Relaxed structures: Ca3SnO

Shear strain was applied to Ca3SnO between [001] and [110]. The strain is the decrease of the right angle between them, in hundredths of a radian. Only the atoms relaxed in the strained cells.

Ca3SnO (Pm-3m), relaxed in LDA (ABINIT):
{"group": "Pm-3m", "cell": {"a": 4.703}, "sites": [["Ca", "3c", 0, 0.5, 0.5], ["O", "1b", 0.5, 0.5, 0.5], ["Sn", "1a", 0, 0, 0]]}

Ca3SnO (Pm-3m), +2.25% shear strain between [001] and [110], relaxed in r2SCAN (VASP):
{"group": "C2/m", "cell": {"a": 6.827, "b": 6.826, "c": 4.827, "beta": 91.29}, "sites": [["Ca", "2b", 0, 0.5, 0], ["Ca", "4f", 0.25, 0.25, 0.5], ["O", "2d", 0, 0.5, 0.5], ["Sn", "2a", 0, 0, 0]]}

Ca3SnO (Pm-3m), +2.25% shear strain between [001] and [110], relaxed in PBEsol (GPAW):
{"group": "C2/m", "cell": {"a": 6.764, "b": 6.763, "c": 4.783, "beta": 91.29}, "sites": [["Ca", "2b", 0, 0.5, 0], ["Ca", "4f", 0.25, 0.25, 0.5], ["O", "2d", 0, 0.5, 0.5], ["Sn", "2a", 0, 0, 0]]}

Ca3SnO (Pm-3m), +2.25% shear strain between [001] and [110], relaxed in LDA (ABINIT):
{"group": "C2/m", "cell": {"a": 6.652, "b": 6.651, "c": 4.703, "beta": 91.29}, "sites": [["Ca", "2b", 0, 0.5, 0], ["Ca", "4f", 0.25, 0.25, 0.5], ["O", "2d", 0, 0.5, 0.5], ["Sn", "2a", 0, 0, 0]]}

Ca3SnO (Pm-3m), +2.25% shear strain between [001] and [110], relaxed in r2SCAN+rVV10 (VASP):
{"group": "C2/m", "cell": {"a": 6.808, "b": 6.807, "c": 4.814, "beta": 91.29}, "sites": [["Ca", "2b", 0, 0.5, 0], ["Ca", "4f", 0.25, 0.25, 0.5], ["O", "2d", 0, 0.5, 0.5], ["Sn", "2a", 0, 0, 0]]}

Ca3SnO (Pm-3m), +4.5% shear strain between [001] and [110], relaxed in r2SCAN (VASP):
{"group": "C2/m", "cell": {"a": 6.828, "b": 6.826, "c": 4.828, "beta": 92.58}, "sites": [["Ca", "2b", 0, 0.5, 0], ["Ca", "4f", 0.25, 0.25, 0.5], ["O", "2d", 0, 0.5, 0.5], ["Sn", "2a", 0, 0, 0]]}

Ca3SnO (Pm-3m), +4.5% shear strain between [001] and [110], relaxed in PBEsol (GPAW):
{"group": "C2/m", "cell": {"a": 6.765, "b": 6.763, "c": 4.784, "beta": 92.58}, "sites": [["Ca", "2b", 0, 0.5, 0], ["Ca", "4f", 0.25, 0.25, 0.5], ["O", "2d", 0, 0.5, 0.5], ["Sn", "2a", 0, 0, 0]]}

Ca3SnO (Pm-3m), +4.5% shear strain between [001] and [110], relaxed in LDA (ABINIT):
{"group": "C2/m", "cell": {"a": 6.653, "b": 6.651, "c": 4.704, "beta": 92.58}, "sites": [["Ca", "2b", 0, 0.5, 0], ["Ca", "4f", 0.25, 0.25, 0.5], ["O", "2d", 0, 0.5, 0.5], ["Sn", "2a", 0, 0, 0]]}

Ca3SnO (Pm-3m), +4.5% shear strain between [001] and [110], relaxed in r2SCAN+rVV10 (VASP):
{"group": "C2/m", "cell": {"a": 6.809, "b": 6.807, "c": 4.815, "beta": 92.58}, "sites": [["Ca", "2b", 0, 0.5, 0], ["Ca", "4f", 0.25, 0.25, 0.5], ["O", "2d", 0, 0.5, 0.5], ["Sn", "2a", 0, 0, 0]]}

Ca3SnO (Pm-3m), +6.75% shear strain between [001] and [110], relaxed in r2SCAN (VASP):
{"group": "C2/m", "cell": {"a": 6.83, "b": 6.826, "c": 4.83, "beta": 93.87}, "sites": [["Ca", "2b", 0, 0.5, 0], ["Ca", "4f", 0.25, 0.25, 0.5], ["O", "2d", 0, 0.5, 0.5], ["Sn", "2a", 0, 0, 0]]}

Ca3SnO (Pm-3m), +6.75% shear strain between [001] and [110], relaxed in PBEsol (GPAW):
{"group": "C2/m", "cell": {"a": 6.767, "b": 6.763, "c": 4.785, "beta": 93.87}, "sites": [["Ca", "2b", 0, 0.5, 0], ["Ca", "4f", 0.25, 0.25, 0.5], ["O", "2d", 0, 0.5, 0.5], ["Sn", "2a", 0, 0, 0]]}

Ca3SnO (Pm-3m), +6.75% shear strain between [001] and [110], relaxed in LDA (ABINIT):
{"group": "C2/m", "cell": {"a": 6.655, "b": 6.651, "c": 4.706, "beta": 93.87}, "sites": [["Ca", "2b", 0, 0.5, 0], ["Ca", "4f", 0.25, 0.25, 0.5], ["O", "2d", 0, 0.5, 0.5], ["Sn", "2a", 0, 0, 0]]}

Ca3SnO (Pm-3m), +6.75% shear strain between [001] and [110], relaxed in r2SCAN+rVV10 (VASP):
{"group": "C2/m", "cell": {"a": 6.811, "b": 6.807, "c": 4.816, "beta": 93.87}, "sites": [["Ca", "2b", 0, 0.5, 0], ["Ca", "4f", 0.25, 0.25, 0.5], ["O", "2d", 0, 0.5, 0.5], ["Sn", "2a", 0, 0, 0]]}
